Crystal record: CsBaMnO3 (Cmce)

The starting structure is that of KBaFeO3 (Cmce), with Fe replaced by Mn, and K replaced by Cs.

Method
VASP relaxed the atoms and the lattice in PBE+U, with PBE PAW potentials (O, Mn_pv, Cs_sv, Ba_sv_GW), a 520 eV cutoff, Gaussian smearing of 0.05 eV, U = 3.9 eV on Mn d and 4×4×2 k-points along the computed cell's own vectors. r2SCAN was run once at that geometry, with no U, from the same starting spins. The spins are collinear and spin–orbit coupling is left out, so no moment has an orbital part. An atom's moment is the part within a sphere round it, so the atoms' moments needn't add up to the cell's. In a test, such moments on V to Ni lay typically 0.2 to 0.4 μB from measured ordered moments. In a test, a search of spin orders like the one below ended with antiparallel spins for three in four known antiferromagnets, and with parallel ones for seven in eight ferromagnets.

Computing times, on virtual CPUs of a shared server
Method | k-points | Work | Runs | Total CPU time
PBE+U (VASP) | 4×4×2 | 1 cell of 24 atoms, relaxed | 6 | 5.5 h
r2SCAN (VASP) | 4×4×2 | 1 cell of 24 atoms, fixed geometry | 1 | 2 h
A total includes any relaxation, mostly from another method's geometry, and further runs for band edges, spin states, other properties or references, whose cells and meshes can differ.

A machine-learned potential finds that the relaxed structure, once disturbed, distorts and gains about 11 meV per atom or more. The PBE+U formation energy is against the pure elements, each relaxed by the same method but with no U on Mn. It includes the fitted corrections of Wang et al. (2021) that the Materials Project uses: −0.687 eV for each O and −1.668 eV for each Mn. In a test on known compounds, such values lay typically 0.05 eV per atom from measured enthalpies, and over 0.18 in one case of ten. It doesn't show whether the crystal is stable against other compounds.

Structure
The crystal is orthorhombic, Cmce (No. 64), with a = 6.110 Å, b = 11.919 Å, c = 13.210 Å. These and the sites are of the conventional cell, and the computed one has 24 atoms.

Element | Site | Position | Spin moment in PBE+U (μB) | Spin moment in r2SCAN (μB)
O | 8e | 1/4, 0.2189, 1/4 | 0.05 | 0.09
O | 8f | 0, 0.4191, 0.1123 | −0.02 | 0.04
O | 8f | 0, 0.1857, 0.0455 | −0.05 | 0.02
Mn | 8f | 0, 0.2700, 0.1624 | 3.83 | 3.63
Cs | 8f | 0, 0.4598, 0.3557 | 0.00 | 0.00
Ba | 8f | 0, 0.1449, 0.4166 | 0.00 | 0.00

Results
Property | Method and value
Net spin moment of the 24-atom cell | PBE+U gives 16.00 μB, r2SCAN gives 16.00 μB
Formation energy | PBE+U gives −2.198 eV/atom
Volume | PBE+U gives 20.04 Å³ per atom

In PBE+U the state given has parallel spins, and a gap at the computed k-points. Its spins started with sizes of 5 μB on Mn. The crystal was first relaxed from a start with parallel spins, and two other patterns of signs were then tried at that geometry. The first state is the one given. The nearest other had antiparallel spins that cancel, and lay 1 meV per atom of Mn above it. So small a difference leaves the true order open. The relaxation kept the symmetry of the atoms and their starting spins. Any distortions of under 0.02 Å were then averaged out.